Relaxed structures: Ga2AlInO6

In Ga2AlInO6, every In atom was replaced by Sc or Lu. Each began in the structure of Ga2AlInO6, and the atoms and the lattice relaxed within its symmetry.

Ga2AlInO6 (R3), relaxed in PBE (VASP):
{"group": "R3", "cell": {"a": 5.143, "c": 13.651}, "sites": [["Al", "3a", 0, 0, 0.1474], ["Ga", "3a", 0, 0, 0.3578], ["Ga", "3a", 0, 0, 0.6473], ["In", "3a", 0, 0, 0.8639], ["O", "9b", 0.0045, 0.646, 0.4133], ["O", "9b", 0.0312, 0.4007, 0.9146]]}

Ga2AlInO6 (R3), relaxed in PBEsol (GPAW):
{"group": "R3", "cell": {"a": 5.11, "c": 13.532}, "sites": [["Al", "3a", 0, 0, 0.1472], ["Ga", "3a", 0, 0, 0.3565], ["Ga", "3a", 0, 0, 0.6495], ["In", "3a", 0, 0, 0.8648], ["O", "9b", 0.007, 0.6456, 0.4133], ["O", "9b", 0.0324, 0.3999, 0.9141]]}

Ga2ScAlO6 (R3), relaxed in PBE (VASP):
{"group": "R3", "cell": {"a": 5.093, "c": 13.583}, "sites": [["Al", "3a", 0, 0, 0.8517], ["Ga", "3a", 0, 0, 0.3544], ["Ga", "3a", 0, 0, 0.6423], ["O", "9b", 0.0271, 0.6846, 0.9181], ["O", "9b", 0.0554, 0.3648, 0.419], ["Sc", "3a", 0, 0, 0.1404]]}

Ga2LuAlO6 (R3), relaxed in PBE (VASP):
{"group": "R3", "cell": {"a": 5.186, "c": 13.582}, "sites": [["Al", "3a", 0, 0, 0.8528], ["Ga", "3a", 0, 0, 0.3526], ["Ga", "3a", 0, 0, 0.6433], ["Lu", "3a", 0, 0, 0.1311], ["O", "9b", 0.027, 0.6902, 0.9206], ["O", "9b", 0.0776, 0.3625, 0.4194]]}

Ga2LuAlO6 (R3), relaxed in PBEsol (GPAW):
{"group": "R3", "cell": {"a": 5.152, "c": 13.456}, "sites": [["Al", "3a", 0, 0, 0.1472], ["Ga", "3a", 0, 0, 0.3558], ["Ga", "3a", 0, 0, 0.6497], ["Lu", "3a", 0, 0, 0.87], ["O", "9b", 0.0057, 0.6429, 0.4125], ["O", "9b", 0.0303, 0.4102, 0.9132]]}
